Relaxed structures: MgCd2ZnO4

Films of MgCd2ZnO4 with (010) faces were cut to different thicknesses. Each has the bulk's composition, and bare surfaces. Indices refer to the conventional cell of the ordered crystal (C2/m). On the hexagonal axes of the simpler crystal in which Mg and Zn aren't told apart, (010) is of the type {11-20}. The in-plane lattice was held at the bulk's, and all atoms relaxed.

The (010) surface of MgCd2ZnO4 (C2/m), 4.7 Å film, relaxed in r2SCAN:
24
Lattice="5.4503 -0.0007 0 -1.8079 10.4884 0 0 0 16.1443" pbc="T T F"
Cd 3.863 2.725 6.452
Cd -0.22 7.763 6.452
Zn 0 0 6.64
O 1.588 1.039 6.563
O 0.124 4.115 6.555
O 3.518 6.373 6.555
O 2.055 9.449 6.563
Mg 1.821 5.244 6.711
Mg 2.725 0 8.072
O 4.34 1.326 8.072
Cd 0.997 2.561 8.072
O 2.773 4.046 8.072
Zn -0.904 5.244 8.072
O 0.869 6.442 8.072
Cd 2.645 7.926 8.072
O -0.697 9.162 8.072
Mg 1.821 5.244 9.434
Zn 0 0 9.504
O 1.588 1.039 9.581
O 0.124 4.115 9.59
O 3.518 6.373 9.59
O 2.055 9.449 9.581
Cd 3.863 2.725 9.692
Cd -0.22 7.763 9.692

The (010) surface of MgCd2ZnO4 (C2/m), 4.7 Å film, relaxed in PBEsol:
24
Lattice="5.4417 0.0001 0 -1.8035 10.4697 0 0 0 16.1443" pbc="T T F"
Cd 3.89 2.735 6.462
Cd -0.252 7.735 6.462
Zn 0 0 6.631
O 1.571 1.032 6.559
O 0.129 4.115 6.553
O 3.509 6.355 6.553
O 2.067 9.438 6.559
Mg 1.819 5.235 6.702
Mg 2.721 0 8.072
O 4.313 1.332 8.072
Cd 1.013 2.551 8.072
O 2.772 4.036 8.072
Zn -0.902 5.235 8.072
O 0.866 6.434 8.072
Cd 2.625 7.919 8.072
O -0.675 9.138 8.072
Mg 1.819 5.235 9.442
Zn 0 0 9.513
O 1.571 1.032 9.585
O 0.129 4.115 9.591
O 3.509 6.355 9.591
O 2.067 9.438 9.585
Cd 3.89 2.735 9.683
Cd -0.252 7.735 9.683

The (010) surface of MgCd2ZnO4 (C2/m), 6.3 Å film, relaxed in r2SCAN:
32
Lattice="5.4503 -0.0007 0 -1.8079 10.4884 0 0 0 17.7164" pbc="T T F"
Cd 3.628 2.575 6.429
Cd 0.014 7.913 6.429
O 0.078 4.01 6.457
O 3.564 6.478 6.457
O 1.724 1.15 6.606
O 1.918 9.338 6.606
Mg 1.821 5.244 6.714
Zn 0 0 6.859
Zn -0.904 5.244 7.655
Mg 2.725 0 7.939
O 2.814 4.076 7.949
O 0.828 6.412 7.949
O 4.403 1.235 8.023
Cd 0.895 2.616 8.012
Cd 2.747 7.872 8.012
O -0.761 9.252 8.023
Cd 3.651 2.628 9.705
O 0.143 4.008 9.693
O 3.499 6.48 9.693
Cd -0.009 7.86 9.705
O 1.732 1.167 9.768
Mg 1.821 5.244 9.778
O 1.91 9.32 9.768
Zn 0 0 10.061
Zn -0.904 5.244 10.858
Mg 2.725 0 11.002
O 2.822 4.093 11.11
O 0.82 6.394 11.11
O 4.468 1.234 11.26
Cd 0.918 2.668 11.287
Cd 2.724 7.819 11.287
O -0.826 9.254 11.26

The (010) surface of MgCd2ZnO4 (C2/m), 6.3 Å film, relaxed in PBEsol:
32
Lattice="5.4417 0.0001 0 -1.8035 10.4697 0 0 0 17.7164" pbc="T T F"
Cd 3.621 2.566 6.445
O 0.066 3.991 6.447
O 3.572 6.479 6.447
Cd 0.017 7.904 6.445
O 1.723 1.146 6.615
O 1.915 9.323 6.615
Mg 1.819 5.235 6.691
Zn 0 0 6.866
Zn -0.902 5.235 7.646
O 2.811 4.078 7.947
O 0.827 6.392 7.947
Mg 2.721 0 7.967
O 4.4 1.236 8.036
Cd 0.894 2.614 8.005
Cd 2.744 7.856 8.005
O -0.762 9.234 8.036
Cd 3.646 2.621 9.711
O 0.14 3.999 9.681
Mg 1.819 5.235 9.749
O 3.498 6.471 9.681
Cd -0.008 7.848 9.711
O 1.728 1.157 9.77
O 1.91 9.313 9.77
Zn 0 0 10.07
Zn -0.902 5.235 10.85
Mg 2.721 0 11.026
O 2.817 4.089 11.102
O 0.822 6.381 11.102
O 4.474 1.244 11.27
Cd 0.919 2.669 11.271
Cd 2.719 7.801 11.271
O -0.836 9.226 11.27

The (010) surface of MgCd2ZnO4 (C2/m), 7.9 Å film, relaxed in r2SCAN:
40
Lattice="5.4503 -0.0007 0 -1.8079 10.4884 0 0 0 19.2885" pbc="T T F"
Cd 3.643 2.6 6.446
Cd -0.001 7.888 6.446
O 0.01 4.042 6.539
O 3.632 6.446 6.539
O 1.745 1.148 6.577
O 1.898 9.339 6.577
Zn 0 0 6.743
Mg 1.821 5.244 6.737
Zn -0.904 5.244 7.948
Mg 2.725 0 8.012
O 4.452 1.199 8.043
Cd 0.893 2.608 8.016
O 2.74 4.063 8.028
O 0.903 6.424 8.028
Cd 2.749 7.88 8.016
O -0.809 9.289 8.043
Zn 0 0 9.644
O 1.765 1.123 9.644
Cd 3.637 2.665 9.644
O 0.047 4.086 9.644
Mg 1.821 5.244 9.644
O 3.595 6.402 9.644
Cd 0.005 7.823 9.644
O 1.877 9.365 9.644
O 4.452 1.199 11.245
O -0.809 9.289 11.245
Mg 2.725 0 11.276
Cd 0.893 2.608 11.272
O 2.74 4.063 11.26
Zn -0.904 5.244 11.34
O 0.903 6.424 11.26
Cd 2.749 7.88 11.272
Zn 0 0 12.545
Mg 1.821 5.244 12.551
O 1.745 1.148 12.712
O 0.01 4.042 12.75
O 3.632 6.446 12.75
O 1.898 9.339 12.712
Cd 3.643 2.6 12.843
Cd -0.001 7.888 12.843

The (010) surface of MgCd2ZnO4 (C2/m), 7.9 Å film, relaxed in PBEsol:
40
Lattice="5.4417 0.0001 0 -1.8035 10.4697 0 0 0 19.2885" pbc="T T F"
Cd 3.634 2.591 6.456
Cd 0.004 7.879 6.456
O 1.743 1.152 6.577
O -0.004 4.029 6.55
O 3.642 6.441 6.55
O 1.895 9.318 6.577
Zn 0 0 6.735
Mg 1.819 5.235 6.727
Mg 2.721 0 8.016
Cd 0.892 2.602 8.018
O 2.735 4.058 8.033
Zn -0.902 5.235 7.957
O 0.903 6.412 8.033
Cd 2.746 7.868 8.018
O 4.448 1.192 8.05
O -0.81 9.277 8.05
Zn 0 0 9.644
O 1.763 1.127 9.644
Cd 3.632 2.662 9.644
O 0.036 4.081 9.644
Mg 1.819 5.235 9.644
O 3.602 6.388 9.644
Cd 0.006 7.808 9.644
O 1.875 9.343 9.644
O 4.448 1.192 11.238
O -0.81 9.277 11.238
Mg 2.721 0 11.273
Cd 0.892 2.602 11.27
O 2.735 4.058 11.255
Zn -0.902 5.235 11.331
O 0.903 6.412 11.255
Cd 2.746 7.868 11.27
Zn 0 0 12.553
Mg 1.819 5.235 12.562
O 1.743 1.152 12.712
O -0.004 4.029 12.738
O 3.642 6.441 12.738
O 1.895 9.318 12.712
Cd 3.634 2.591 12.832
Cd 0.004 7.879 12.832
